In2Al3P2As3 (Cm)

In2Al3P2As3 was built from Ga2Al3P2As3 (Cm; itself made from AlAs by substitution) by replacing Ga by In.

Method
We optimised the atoms and lattice with plane-wave PBE in VASP, keeping the symmetry. We then ran the hybrid HSE06@PBE (GPAW) on the result. For comparison we relaxed it with the machine-learned potential MACE-MPA-0.

Computing times, on virtual CPUs of a shared server
Method | k-points | One run
PBE (VASP) | 6×6×6 | not given
HSE06@PBE (GPAW) | 4×4×4 | 13 min on 8 CPUs
MACE-MPA-0 | n/a | under 1 s on 1 CPU
One run is the wall time to compute the 10-atom cell from scratch, at fixed geometry with those k-points, plus any analysis of its bands, orbitals and charges, which differs between methods.

The formation energy's elemental references include orthorhombic P.

Properties
Method | Band gap (eV) | Formation energy (eV/atom) | Volume per atom (Å³) | Bulk modulus (GPa)
PBE | 1.09 | −0.406 | 24.56 | n/a
HSE06@PBE | 1.79 | n/a | n/a | n/a
MACE-MPA-0 | n/a | −0.408 | 24.44 | 75

In PBE the gap is direct; the valence edge is mainly As p and P p. The tight-binding model GFN1-xTB has no result, as it failed a test of convergence.

Stability
At 0 K, MACE-MPA-0 finds no imaginary vibration in a supercell of 80 atoms.

Structure
The crystal is monoclinic (Cm). Its primitive cell in JSON:
{"lattice_angstrom": [[0.0, -4.1093, 0.0], [6.8109, 2.0546, -0.0094], [1.8454, -2.0546, 8.7714]], "species": ["Al", "Al", "Al", "P", "P", "In", "In", "As", "As", "As"], "fractional": [[0.9966, 0.9893, 0.9961], [0.4076, 0.6125, 0.7972], [0.2053, 0.8105, 0.3999], [0.5339, 0.9337, 0.8659], [0.3427, 0.1375, 0.4521], [0.7915, 0.1922, 0.6092], [0.5981, 0.3956, 0.1994], [0.1568, 0.3419, 0.0282], [0.9606, 0.5706, 0.6493], [0.7567, 0.7663, 0.2529]]}